RuCuGa2 (Fm-3m)

This crystal was modelled from RuCuAl2 (Fm-3m) by replacing Al by Ga.

Method
r2SCAN: meta-GGA DFT (VASP), gave the structure
PBEsol: plane-wave DFT (Quantum ESPRESSO), relaxed for itself
RPA@r2SCAN: random-phase approximation (VASP), at the r2SCAN geometry
LDA: plane-wave DFT (VASP), relaxed for itself

Computing times, on virtual CPUs of a shared Intel Xeon server
Method | k-points | One run
r2SCAN (VASP) | 10×10×10 | not given
PBEsol (Quantum ESPRESSO) | 10×10×10 | 2 min on 1 CPU
LDA (VASP) | 10×10×10 | not given
MS-B86bl (VASP) | 10×10×10 | not given
SCAN (VASP) | 10×10×10 | not given
RPA@r2SCAN (VASP) | n/a | not given
PBEsol+DMFT (w2dynamics) | 18×18×18 | not given
One run is the wall time to compute the 4-atom cell from scratch, at fixed geometry with those k-points, plus any analysis of its bands, orbitals and charges, which differs between methods. The RPA's time for a cell covers about twenty starts of its program, on the primitive cell and several k-meshes, which count as one run. DMFT's k-points and times are for primitive cells, which can have fewer atoms, and one run covers its bands and all the iterations of its loop.

A machine-learned potential finds that this structure, once disturbed, distorts and gains at least 49 meV per atom. The RPA's numerical error is about 5 meV per atom in a crystal with a clear gap and 15 in one without, or at times three times that, so it doesn't resolve smaller differences. The Fermi velocity is from interpolated bands, which at times puts it 10 to 20% too low. The density of states is a broadened average over interpolated bands, and can be 20% or more from the value at the Fermi level itself.

Structure
The crystal is cubic (Fm-3m). Its primitive cell in fractional coordinates:
a, b, c = 4.231, 4.231, 4.231 Å; α, β, γ = 60°, 60°, 60°
Ga 0.25 0.25 0.25
Ga 0.75 0.75 0.75
Cu 0.5 0.5 0.5
Ru 0 0 0

Properties
Formation energy (eV/atom): r2SCAN gives −0.140, PBEsol gives −0.138, RPA@r2SCAN gives −0.153, LDA gives −0.132
Volume per atom (Å³): r2SCAN gives 13.39, PBEsol gives 13.22, LDA gives 12.94
Bulk modulus (GPa): PBEsol gives 176, LDA gives 189
Density of states at E_F (states/eV per atom): r2SCAN gives 0.44, PBEsol gives 0.48, LDA gives 0.46
Shear modulus (GPa): PBEsol gives 25, LDA gives 25
Highest phonon at Γ (cm⁻¹): PBEsol gives 194, LDA gives 197
Mean Fermi velocity (10⁵ m/s): r2SCAN gives 6.7, PBEsol gives 6.3, LDA gives 6.5

It has no band gap in r2SCAN. Dynamical mean-field theory (PBEsol+DMFT in w2dynamics; U = 4.7 eV and J = 0.62 eV on Ru d) describes the paramagnet at 600 K. Such results depend on U and J. The paramagnet is a Fermi liquid. It has a mass enhancement of 1.1 and no large unscreened d moment.

Stability
At 0 K, PBEsol finds no imaginary vibration at the zone centre.